Relaxed structures: BaSr2CaSe4

In BaSr2CaSe4, one Se atom in 16 (next to 2 Ba, 1 Ca and 3 Sr) was replaced by Sb or Te. All runs used one cell of 32 atoms, in which the atoms and the lattice relaxed.

BaSr2CaSe4 (P2/m), relaxed in r2SCAN+D3(BJ)-ATM:
{"group": "P2/m", "cell": {"a": 7.672, "b": 4.43, "c": 7.683, "beta": 109.42}, "sites": [["Ba", "1a", 0, 0, 0], ["Ca", "1f", 0, 0.5, 0.5], ["Se", "2m", 0.2463, 0, 0.7372], ["Se", "2n", 0.2551, 0.5, 0.2641], ["Sr", "1e", 0.5, 0.5, 0], ["Sr", "1g", 0.5, 0, 0.5]]}

Sb substituting for Se (next to 2 Ba, 1 Ca and 3 Sr) in BaSr2CaSe4 (P2/m), 1 in 16, spin-polarized, relaxed in HSE06:
32
Lattice="5.2009 0 7.3583 -7.7596 8.9008 -0.0274 -7.7596 -8.9008 -0.0274" pbc="T T T"
Sr -3.898 -2.258 0.002
Sr -11.658 -2.193 -0.026
Ba -7.741 0.004 -0.005
Ba -7.741 4.447 -0.005
Sb -6.499 -6.676 1.915
Se -2.561 -4.44 1.927
Se -6.453 -2.273 1.913
Se -10.321 -0.011 1.899
Se -2.608 -0.023 1.9
Se -6.448 2.225 1.908
Se -2.608 4.473 1.9
Se -6.453 6.723 1.913
Ca -9.014 -2.257 3.624
Sr -5.172 0.001 3.632
Ca -9.042 2.225 3.642
Sr -5.172 4.449 3.632
Sr -5.09 -4.389 3.737
Ca -1.254 -2.193 3.651
Ca -1.383 2.225 3.706
Sr -5.09 8.84 3.737
Se -3.853 -6.676 5.399
Se -7.727 -4.429 5.413
Se -3.864 -2.159 5.395
Se -7.738 -0.014 5.362
Se 0.033 -0.022 5.44
Se -3.863 2.225 5.395
Se -7.738 4.464 5.362
Se -3.864 6.61 5.395
Ba -2.61 -4.392 7.249
Ba -2.61 8.842 7.249
Sr -6.383 2.225 7.258
Sr 1.332 2.225 7.336

Sb substituting for Se (next to 2 Ba, 1 Ca and 3 Sr) in BaSr2CaSe4 (P2/m), 1 in 16, spin-polarized, relaxed in PBEsol:
32
Lattice="5.1082 0 7.226 -7.6518 8.8294 -0.0053 -7.6518 -8.8294 -0.0053" pbc="T T T"
Sr -11.495 -2.178 0.007
Sr -3.843 -2.236 0.013
Ba -7.635 0.013 0.012
Ba -7.635 4.402 0.012
Sb -6.408 -6.622 1.912
Se -2.529 -4.402 1.908
Se -6.373 -2.223 1.901
Se -10.181 -0.013 1.902
Se -2.574 -0.021 1.881
Se -6.367 2.207 1.899
Se -2.574 4.435 1.881
Se -6.373 6.637 1.901
Ca -8.9 -2.233 3.592
Ca -1.248 -2.182 3.598
Sr -5.109 0.011 3.591
Ca -8.93 2.207 3.613
Ca -1.366 2.207 3.646
Sr -5.109 4.404 3.591
Sr -5.044 -4.329 3.669
Sr -5.044 8.744 3.669
Se -3.821 -6.622 5.311
Se -7.634 -4.393 5.342
Se -3.822 -2.142 5.318
Se -7.647 -0.012 5.299
Se 0.017 -0.021 5.347
Se -3.823 2.207 5.316
Se -7.647 4.426 5.299
Se -3.822 6.557 5.318
Ba -2.584 -4.343 7.158
Sr -6.319 2.207 7.17
Sr 1.297 2.207 7.211
Ba -2.584 8.758 7.158

Sb substituting for Se (next to 2 Ba, 1 Ca and 3 Sr) in BaSr2CaSe4 (P2/m), 1 in 16, spin-polarized, relaxed in r2SCAN:
32
Lattice="5.202 0 7.3626 -7.7642 8.9069 -0.0253 -7.7642 -8.9069 -0.0253" pbc="T T T"
Sr -3.899 -2.259 0.002
Sr -11.664 -2.195 -0.023
Ba -7.747 0.005 -0.004
Ba -7.747 4.449 -0.004
Sb -6.503 -6.68 1.918
Se -2.564 -4.442 1.932
Se -6.458 -2.271 1.92
Se -10.328 -0.011 1.907
Se -2.611 -0.024 1.906
Se -6.453 2.227 1.916
Se -2.611 4.477 1.906
Se -6.458 6.724 1.92
Ca -9.022 -2.258 3.631
Sr -5.175 0.002 3.637
Ca -9.049 2.227 3.649
Sr -5.175 4.451 3.637
Sr -5.098 -4.393 3.737
Ca -1.258 -2.196 3.656
Ca -1.381 2.227 3.708
Sr -5.098 8.846 3.737
Se -3.856 -6.68 5.4
Se -7.733 -4.431 5.417
Se -3.869 -2.162 5.396
Se -7.743 -0.014 5.366
Se 0.031 -0.023 5.442
Se -3.866 2.227 5.395
Se -7.743 4.467 5.366
Se -3.869 6.615 5.396
Ba -2.612 -4.393 7.259
Sr -6.389 2.227 7.265
Sr 1.332 2.227 7.342
Ba -2.612 8.847 7.259

Sb substituting for Se (next to 2 Ba, 1 Ca and 3 Sr) in BaSr2CaSe4 (P2/m), 1 in 16, spin-polarized, relaxed in r2SCAN+D3(BJ)-ATM:
32
Lattice="5.1753 0 7.3258 -7.7249 8.8594 -0.0248 -7.7249 -8.8594 -0.0248" pbc="T T T"
Sr -11.604 -2.183 -0.023
Sr -3.879 -2.246 0.001
Ba -7.707 0.005 -0.003
Ba -7.707 4.424 -0.003
Sb -6.47 -6.645 1.909
Se -2.551 -4.419 1.923
Se -6.425 -2.258 1.913
Se -10.276 -0.011 1.899
Se -2.597 -0.023 1.898
Se -6.42 2.215 1.908
Se -2.597 4.453 1.898
Se -6.425 6.688 1.913
Ca -8.978 -2.244 3.614
Ca -1.253 -2.185 3.638
Sr -5.15 0.003 3.619
Ca -9.004 2.215 3.632
Sr -5.15 4.426 3.619
Sr -5.072 -4.37 3.718
Ca -1.374 2.215 3.691
Sr -5.072 8.799 3.718
Se -7.705 -0.013 5.34
Se -7.705 4.443 5.34
Se -3.837 -6.645 5.373
Se -7.694 -4.409 5.388
Se -3.849 -2.149 5.368
Se 0.031 -0.021 5.413
Se -3.847 2.215 5.368
Se -3.849 6.579 5.368
Ba -2.598 -4.368 7.224
Sr -6.356 2.215 7.23
Ba -2.598 8.798 7.224
Sr 1.326 2.215 7.305

Te substituting for Se (next to 2 Ba, 1 Ca and 3 Sr) in BaSr2CaSe4 (P2/m), 1 in 16, relaxed in HSE06:
32
Lattice="5.168 0 7.3138 -7.7357 8.9466 -0.0094 -7.7357 -8.9466 -0.0094" pbc="T T T"
Sr -3.883 -2.257 0.008
Sr -11.618 -2.216 -0.002
Ba -7.724 0.011 0.006
Ba -7.724 4.463 0.006
Te -6.447 -6.71 1.927
Se -2.567 -4.465 1.921
Se -6.442 -2.234 1.916
Se -10.303 -0.009 1.912
Se -2.592 -0.009 1.904
Se -6.438 2.237 1.917
Se -2.592 4.482 1.904
Se -6.442 6.708 1.916
Ca -9.001 -2.257 3.632
Ca -1.265 -2.216 3.642
Sr -5.162 0.009 3.632
Sr -5.162 4.464 3.632
Sr -5.111 -4.396 3.699
Ca -9.029 2.237 3.65
Ca -1.363 2.237 3.689
Sr -5.111 8.869 3.699
Se -3.859 -6.71 5.38
Se -7.718 -4.459 5.399
Se -3.865 -2.172 5.378
Se -7.725 -0.004 5.371
Se 0.018 -0.015 5.409
Se -3.86 2.237 5.376
Se -7.725 4.478 5.371
Se -3.865 6.646 5.378
Ba -2.604 -4.408 7.248
Ba -2.604 8.881 7.248
Sr -6.383 2.237 7.252
Sr 1.311 2.237 7.299

Te substituting for Se (next to 2 Ba, 1 Ca and 3 Sr) in BaSr2CaSe4 (P2/m), 1 in 16, relaxed in PBEsol:
32
Lattice="5.1048 0 7.2244 -7.6414 8.837 -0.0091 -7.6414 -8.837 -0.0091" pbc="T T T"
Sr -11.476 -2.189 -0.002
Sr -3.834 -2.23 0.007
Ba -7.629 0.012 0.007
Ba -7.629 4.406 0.007
Te -6.371 -6.628 1.906
Se -2.535 -4.411 1.901
Se -6.365 -2.208 1.895
Se -10.177 -0.007 1.892
Se -2.558 -0.008 1.884
Se -6.361 2.209 1.895
Se -2.558 4.426 1.884
Se -6.365 6.626 1.895
Ca -8.893 -2.229 3.589
Ca -1.251 -2.189 3.598
Sr -5.099 0.011 3.587
Ca -8.919 2.209 3.606
Ca -1.346 2.209 3.645
Sr -5.099 4.408 3.587
Sr -5.048 -4.341 3.655
Sr -5.048 8.759 3.655
Se -3.811 -6.628 5.312
Se -7.625 -4.406 5.33
Se -3.816 -2.141 5.31
Se -7.632 -0.004 5.304
Se 0.017 -0.013 5.339
Se -3.813 2.209 5.308
Se -7.632 4.422 5.304
Se -3.816 6.559 5.31
Ba -2.573 -4.352 7.158
Sr -6.306 2.209 7.164
Sr 1.295 2.209 7.21
Ba -2.573 8.77 7.158

Te substituting for Se (next to 2 Ba, 1 Ca and 3 Sr) in BaSr2CaSe4 (P2/m), 1 in 16, relaxed in r2SCAN:
32
Lattice="5.1714 0 7.3212 -7.7408 8.9523 -0.0094 -7.7408 -8.9523 -0.0094" pbc="T T T"
Sr -3.885 -2.259 0.008
Sr -11.626 -2.218 -0.002
Ba -7.729 0.011 0.006
Ba -7.729 4.465 0.006
Te -6.452 -6.714 1.931
Se -2.569 -4.468 1.927
Se -6.447 -2.235 1.922
Se -10.31 -0.009 1.917
Se -2.594 -0.009 1.909
Se -6.442 2.238 1.922
Se -2.594 4.485 1.909
Se -6.447 6.711 1.922
Ca -9.007 -2.258 3.636
Ca -1.266 -2.218 3.646
Sr -5.165 0.01 3.636
Sr -5.165 4.466 3.636
Sr -5.115 -4.398 3.703
Ca -9.035 2.238 3.654
Ca -1.364 2.238 3.692
Sr -5.115 8.875 3.703
Se -3.862 -6.714 5.382
Se -7.722 -4.461 5.402
Se -3.868 -2.173 5.379
Se -7.729 -0.004 5.374
Se 0.018 -0.015 5.412
Se -3.863 2.238 5.377
Se -7.729 4.48 5.374
Se -3.868 6.649 5.379
Ba -2.606 -4.409 7.254
Sr -6.387 2.238 7.259
Sr 1.312 2.238 7.307
Ba -2.606 8.885 7.254

Te substituting for Se (next to 2 Ba, 1 Ca and 3 Sr) in BaSr2CaSe4 (P2/m), 1 in 16, relaxed in r2SCAN+D3(BJ)-ATM:
32
Lattice="5.1449 0 7.2852 -7.7016 8.9062 -0.009 -7.7016 -8.9062 -0.009" pbc="T T T"
Sr -11.566 -2.206 -0.002
Sr -3.865 -2.247 0.008
Ba -7.69 0.012 0.007
Ba -7.69 4.441 0.007
Te -6.419 -6.68 1.922
Se -2.556 -4.445 1.918
Se -6.414 -2.224 1.914
Se -10.258 -0.008 1.909
Se -2.58 -0.009 1.901
Se -6.41 2.227 1.914
Se -2.58 4.462 1.901
Se -6.414 6.677 1.914
Ca -8.962 -2.247 3.619
Ca -1.261 -2.207 3.628
Sr -5.139 0.011 3.618
Ca -8.989 2.227 3.637
Sr -5.139 4.443 3.618
Sr -5.089 -4.376 3.686
Ca -1.356 2.227 3.675
Sr -5.089 8.829 3.686
Se -7.691 -0.004 5.347
Se -3.844 2.227 5.35
Se -7.691 4.457 5.347
Se -3.843 -6.68 5.355
Se -7.684 -4.439 5.375
Se -3.848 -2.159 5.352
Se 0.018 -0.014 5.384
Se -3.848 6.613 5.352
Ba -2.594 -4.385 7.219
Sr -6.354 2.227 7.224
Ba -2.594 8.838 7.219
Sr 1.305 2.227 7.272
